Relaxed structures: YScInN3

Films of YScInN3 with (010) faces were cut to different thicknesses. Each has the bulk's composition, and bare surfaces. Indices refer to the conventional cell of the ordered crystal (Pmmn). The in-plane lattice was held at the bulk's, and all atoms relaxed.

The (010) surface of YScInN3 (Pmmn), 4.7 Å film, relaxed in HSE06:
12
Lattice="9.8514 0 0 0 3.3046 0 0 0 15.351" pbc="T T F"
N 7.489 0 6.385
Y 5.772 1.652 6.433
N 4.05 0 6.595
Sc 9.064 1.652 6.582
N 0.778 0 6.65
In 2.43 1.652 6.678
In 7.421 0 8.673
N 9.073 1.652 8.701
Sc 0.788 0 8.769
N 5.802 1.652 8.756
Y 4.08 0 8.918
N 2.363 1.652 8.966

The (010) surface of YScInN3 (Pmmn), 4.7 Å film, relaxed in PBEsol:
12
Lattice="9.8124 0 0 0 3.3013 0 0 0 15.351" pbc="T T F"
N 7.46 0 6.377
Y 5.752 1.651 6.435
N 4.044 0 6.605
Sc 9.03 1.651 6.581
N 0.761 0 6.658
In 2.419 1.651 6.683
In 7.393 0 8.668
N 5.768 1.651 8.746
N 9.051 1.651 8.693
Sc 0.782 0 8.77
Y 4.06 0 8.916
N 2.353 1.651 8.974

The (010) surface of YScInN3 (Pmmn), 4.7 Å film, relaxed in r2SCAN:
12
Lattice="9.8742 0 0 0 3.3159 0 0 0 15.351" pbc="T T F"
N 7.507 0 6.383
Y 5.788 1.658 6.426
N 4.06 0 6.597
Sc 9.083 1.658 6.577
N 0.778 0 6.653
In 2.434 1.658 6.669
In 7.44 0 8.682
N 9.096 1.658 8.698
Sc 0.791 0 8.774
N 5.814 1.658 8.754
Y 4.086 0 8.925
N 2.367 1.658 8.968

The (010) surface of YScInN3 (Pmmn), 7.1 Å film, relaxed in HSE06:
18
Lattice="9.8514 0 0 0 3.3046 0 0 0 17.7021" pbc="T T F"
N 4.071 0 6.459
N 7.498 0 6.55
In 2.421 1.652 6.546
Y 5.79 1.652 6.469
N 0.759 0 6.608
Sc 9.094 1.652 6.687
Sc 0.845 0 8.851
Y 4.036 0 8.851
In 7.401 0 8.851
N 2.374 1.652 8.851
N 5.731 1.652 8.851
N 9.149 1.652 8.851
Sc 9.094 1.652 11.015
N 0.759 0 11.094
N 4.071 0 11.243
N 7.498 0 11.152
In 2.421 1.652 11.156
Y 5.79 1.652 11.233

The (010) surface of YScInN3 (Pmmn), 7.1 Å film, relaxed in PBEsol:
18
Lattice="9.8124 0 0 0 3.3013 0 0 0 17.7021" pbc="T T F"
N 4.067 0 6.464
In 2.413 1.651 6.545
Y 5.771 1.651 6.483
N 0.741 0 6.615
N 7.469 0 6.553
Sc 9.062 1.651 6.695
Sc 0.842 0 8.851
Y 4.01 0 8.851
In 7.373 0 8.851
N 2.36 1.651 8.851
N 5.692 1.651 8.851
N 9.129 1.651 8.851
Sc 9.062 1.651 11.007
N 0.741 0 11.087
N 7.469 0 11.149
N 4.067 0 11.238
In 2.413 1.651 11.157
Y 5.771 1.651 11.219

The (010) surface of YScInN3 (Pmmn), 7.1 Å film, relaxed in r2SCAN:
18
Lattice="9.8742 0 0 0 3.3159 0 0 0 17.7021" pbc="T T F"
N 4.082 0 6.454
N 7.516 0 6.543
In 2.426 1.658 6.534
Y 5.806 1.658 6.458
N 0.758 0 6.606
Sc 9.116 1.658 6.68
Sc 0.849 0 8.851
Y 4.044 0 8.851
In 7.42 0 8.851
N 2.378 1.658 8.851
N 5.745 1.658 8.851
N 9.169 1.658 8.851
Sc 9.116 1.658 11.022
N 0.758 0 11.096
N 4.082 0 11.248
N 7.516 0 11.159
In 2.426 1.658 11.168
Y 5.806 1.658 11.244

The (010) surface of YScInN3 (Pmmn), 9.4 Å film, relaxed in HSE06:
24
Lattice="9.8514 0 0 0 3.3046 0 0 0 20.0531" pbc="T T F"
Y 5.773 1.652 6.443
N 4.038 0 6.483
N 7.497 0 6.508
In 2.402 1.652 6.589
N 0.764 0 6.66
Sc 9.094 1.652 6.688
In 7.408 0 8.789
N 5.727 1.652 8.776
N 9.128 1.652 8.842
Sc 0.802 0 8.903
Y 4.028 0 8.857
N 2.354 1.652 8.938
N 7.497 0 11.115
Sc 9.049 1.652 11.15
N 0.724 0 11.211
Y 5.823 1.652 11.196
N 4.124 0 11.277
In 2.443 1.652 11.265
Sc 0.757 0 13.365
N 9.087 1.652 13.393
In 7.449 0 13.465
N 2.355 1.652 13.546
Y 4.078 0 13.61
N 5.813 1.652 13.57

The (010) surface of YScInN3 (Pmmn), 9.4 Å film, relaxed in PBEsol:
24
Lattice="9.8124 0 0 0 3.3013 0 0 0 20.0531" pbc="T T F"
N 4.033 0 6.492
N 7.465 0 6.51
Y 5.751 1.651 6.455
In 2.393 1.651 6.596
N 0.745 0 6.674
Sc 9.06 1.651 6.699
In 7.376 0 8.787
N 5.687 1.651 8.778
N 9.106 1.651 8.845
Sc 0.794 0 8.909
Y 4.005 0 8.863
N 2.34 1.651 8.944
N 7.472 0 11.109
Sc 9.018 1.651 11.144
N 0.707 0 11.208
Y 5.808 1.651 11.19
N 4.125 0 11.275
In 2.437 1.651 11.266
Sc 0.753 0 13.354
N 9.067 1.651 13.379
In 7.419 0 13.457
N 2.348 1.651 13.543
Y 4.062 0 13.599
N 5.779 1.651 13.561

The (010) surface of YScInN3 (Pmmn), 9.4 Å film, relaxed in r2SCAN:
24
Lattice="9.8742 0 0 0 3.3159 0 0 0 20.0531" pbc="T T F"
Y 5.789 1.658 6.428
N 4.049 0 6.474
N 7.514 0 6.498
In 2.407 1.658 6.572
N 0.763 0 6.656
Sc 9.115 1.658 6.678
In 7.427 0 8.787
N 5.74 1.658 8.771
N 9.15 1.658 8.837
Sc 0.803 0 8.899
Y 4.036 0 8.853
N 2.358 1.658 8.935
N 7.517 0 11.118
N 0.725 0 11.216
Y 5.838 1.658 11.2
Sc 9.071 1.658 11.154
N 4.134 0 11.282
In 2.447 1.658 11.266
Sc 0.76 0 13.375
N 9.111 1.658 13.398
In 7.467 0 13.481
Y 4.085 0 13.625
N 2.36 1.658 13.555
N 5.826 1.658 13.58

The (010) surface of YScInN3 (Pmmn), 11.8 Å film, relaxed in HSE06:
30
Lattice="9.8514 0 0 0 3.3046 0 0 0 22.4041" pbc="T T F"
Y 5.79 1.652 6.437
N 4.05 0 6.466
N 7.505 0 6.511
In 2.406 1.652 6.579
N 0.76 0 6.659
Sc 9.096 1.652 6.692
Y 4.041 0 8.84
In 7.423 0 8.806
N 5.756 1.652 8.787
Sc 0.797 0 8.909
N 2.355 1.652 8.911
N 9.117 1.652 8.868
N 0.728 0 11.202
N 4.136 0 11.202
N 7.515 0 11.202
In 2.431 1.652 11.202
Y 5.834 1.652 11.202
Sc 9.077 1.652 11.202
Sc 0.797 0 13.495
N 2.355 1.652 13.493
N 9.117 1.652 13.537
Y 4.041 0 13.564
In 7.423 0 13.599
N 5.756 1.652 13.617
N 0.76 0 15.745
Sc 9.096 1.652 15.712
In 2.406 1.652 15.825
N 4.05 0 15.938
N 7.505 0 15.893
Y 5.79 1.652 15.967

The (010) surface of YScInN3 (Pmmn), 11.8 Å film, relaxed in PBEsol:
30
Lattice="9.8124 0 0 0 3.3013 0 0 0 22.4041" pbc="T T F"
N 4.047 0 6.476
N 7.474 0 6.519
Y 5.77 1.651 6.451
In 2.397 1.651 6.588
N 0.743 0 6.677
Sc 9.063 1.651 6.71
Y 4.02 0 8.846
In 7.39 0 8.811
N 5.718 1.651 8.791
Sc 0.791 0 8.92
N 2.342 1.651 8.918
N 9.095 1.651 8.877
N 0.712 0 11.202
N 4.138 0 11.202
N 7.49 0 11.202
In 2.426 1.651 11.202
Y 5.816 1.651 11.202
Sc 9.047 1.651 11.202
Sc 0.791 0 13.484
N 2.342 1.651 13.486
N 9.095 1.651 13.527
Y 4.02 0 13.558
In 7.39 0 13.593
N 5.718 1.651 13.613
N 0.743 0 15.727
Sc 9.063 1.651 15.694
In 2.397 1.651 15.816
N 4.047 0 15.928
N 7.474 0 15.885
Y 5.77 1.651 15.953

The (010) surface of YScInN3 (Pmmn), 11.8 Å film, relaxed in r2SCAN:
30
Lattice="9.8742 0 0 0 3.3159 0 0 0 22.4041" pbc="T T F"
Y 5.806 1.658 6.418
N 4.061 0 6.452
N 7.522 0 6.498
In 2.41 1.658 6.558
N 0.76 0 6.651
Sc 9.117 1.658 6.679
Y 4.049 0 8.832
In 7.441 0 8.801
N 5.769 1.658 8.778
Sc 0.799 0 8.903
N 2.358 1.658 8.905
N 9.138 1.658 8.86
N 0.727 0 11.202
N 4.147 0 11.202
N 7.534 0 11.202
In 2.435 1.658 11.202
Y 5.849 1.658 11.202
Sc 9.101 1.658 11.202
Sc 0.799 0 13.501
N 2.358 1.658 13.499
N 9.138 1.658 13.544
Y 4.049 0 13.572
In 7.441 0 13.603
N 5.769 1.658 13.627
Sc 9.117 1.658 15.725
N 0.76 0 15.753
In 2.41 1.658 15.846
N 7.522 0 15.906
N 4.061 0 15.952
Y 5.806 1.658 15.987
